Relaxed structures: AgCu2SbTe4

In AgCu2SbTe4, every Cu atom was replaced by Mn, Fe, Co or Ni. Each began in the structure of AgCu2SbTe4, and the atoms and the lattice relaxed within its symmetry.

AgCu2SbTe4 (I-42m), relaxed in r2SCAN:
{"group": "I-42m", "cell": {"a": 6.22, "c": 12.219}, "sites": [["Ag", "2a", 0, 0, 0], ["Cu", "4d", 0, 0.5, 0.25], ["Sb", "2b", 0, 0, 0.5], ["Te", "8i", 0.247, 0.247, 0.8583]]}

AgCu2SbTe4 (I-42m), relaxed in HSE06:
{"group": "I-42m", "cell": {"a": 6.272, "c": 12.118}, "sites": [["Ag", "2a", 0, 0, 0], ["Cu", "4d", 0, 0.5, 0.25], ["Sb", "2b", 0, 0, 0.5], ["Te", "8i", 0.248, 0.248, 0.3606]]}

AgMn2SbTe4 (I-42m), spin-polarized, not the ground state, relaxed in PBEsol:
{"group": "I-42m", "cell": {"a": 6.396, "c": 12.68}, "sites": [["Ag", "2a", 0, 0, 0], ["Mn", "4d", 0, 0.5, 0.25], ["Sb", "2b", 0, 0, 0.5], ["Te", "8i", 0.2355, 0.2355, 0.8631]]}

AgMn2SbTe4 (I-42m), spin-polarized, not the ground state, relaxed in HSE06:
{"group": "I-42m", "cell": {"a": 6.546, "c": 13.047}, "sites": [["Ag", "2a", 0, 0, 0], ["Mn", "4d", 0, 0.5, 0.25], ["Sb", "2b", 0, 0, 0.5], ["Te", "8i", 0.2394, 0.2394, 0.867]]}

AgFe2SbTe4 (I-42m), spin-polarized, not the ground state, relaxed in PBEsol (doubtful: two programs disagree under PBEsol):
{"group": "I-42m", "cell": {"a": 6.132, "c": 12.351}, "sites": [["Ag", "2a", 0, 0, 0], ["Fe", "4d", 0, 0.5, 0.25], ["Sb", "2b", 0, 0, 0.5], ["Te", "8i", 0.2379, 0.2379, 0.8541]]}

AgFe2SbTe4 (I-42m), spin-polarized, not the ground state, relaxed in HSE06:
{"group": "I-42m", "cell": {"a": 6.469, "c": 12.802}, "sites": [["Ag", "2a", 0, 0, 0], ["Fe", "4d", 0, 0.5, 0.25], ["Sb", "2b", 0, 0, 0.5], ["Te", "8i", 0.2393, 0.2393, 0.862]]}

AgCo2SbTe4 (I-42m), relaxed in PBEsol:
{"group": "I-42m", "cell": {"a": 5.88, "c": 12.477}, "sites": [["Ag", "2a", 0, 0, 0], ["Co", "4d", 0, 0.5, 0.25], ["Sb", "2b", 0, 0, 0.5], ["Te", "8i", 0.2367, 0.2367, 0.8473]]}

AgNi2SbTe4 (I-42m), relaxed in PBEsol:
{"group": "I-42m", "cell": {"a": 5.959, "c": 12.284}, "sites": [["Ag", "2a", 0, 0, 0], ["Ni", "4d", 0, 0.5, 0.25], ["Sb", "2b", 0, 0, 0.5], ["Te", "8i", 0.2383, 0.2383, 0.8499]]}

AgNi2SbTe4 (I-42m), relaxed in HSE06 (doubtful: it relaxed to a cell whose proportions differ from the given one's by over 8%):
{"group": "I-42m", "cell": {"a": 6.155, "c": 11.681}, "sites": [["Ag", "2a", 0, 0, 0], ["Ni", "4d", 0, 0.5, 0.25], ["Sb", "2b", 0, 0, 0.5], ["Te", "8i", 0.2436, 0.2436, 0.8471]]}

AgMn2SbTe4 (I-42m), held on the lattice of AgCu2SbTe4, spin-polarized, relaxed in r2SCAN:
{"group": "I-42m", "cell": {"a": 6.22, "c": 12.218}, "sites": [["Ag", "2a", 0, 0, 0], ["Mn", "4d", 0, 0.5, 0.25], ["Sb", "2b", 0, 0, 0.5], ["Te", "8i", 0.235, 0.235, 0.8637]]}

AgMn2SbTe4 (I-42m), held on the lattice of AgCu2SbTe4, spin-polarized, relaxed in PBEsol:
{"group": "I-42m", "cell": {"a": 6.142, "c": 12.16}, "sites": [["Ag", "2a", 0, 0, 0], ["Mn", "4d", 0, 0.5, 0.25], ["Sb", "2b", 0, 0, 0.5], ["Te", "8i", 0.2361, 0.2361, 0.8595]]}

AgMn2SbTe4 (I-42m), held on the lattice of AgCu2SbTe4, spin-polarized, relaxed in HSE06:
{"group": "I-42m", "cell": {"a": 6.272, "c": 12.12}, "sites": [["Ag", "2a", 0, 0, 0], ["Mn", "4d", 0, 0.5, 0.25], ["Sb", "2b", 0, 0, 0.5], ["Te", "8i", 0.236, 0.236, 0.8652]]}
